Relaxed structures: AgCl

The crystal structure of AgCl was changed from rocksalt to P21/m or Cmcm. The composition was held, and the atoms and the lattice relaxed within each structure's symmetry.

AgCl (Cmcm), unstable to distortion according to a learned potential, relaxed in PBEsol (VASP):
{"group": "Cmcm", "cell": {"a": 3.691, "b": 10.884, "c": 3.839}, "sites": [["Ag", "4c", 0, 0.3988, 0.25], ["Cl", "4c", 0, 0.1355, 0.25]]}

AgCl (Cmcm), unstable to distortion according to a learned potential, relaxed in PBE (Quantum ESPRESSO):
{"group": "Cmcm", "cell": {"a": 3.78, "b": 11.534, "c": 3.902}, "sites": [["Ag", "4c", 0, 0.3943, 0.25], ["Cl", "4c", 0, 0.1337, 0.25]]}
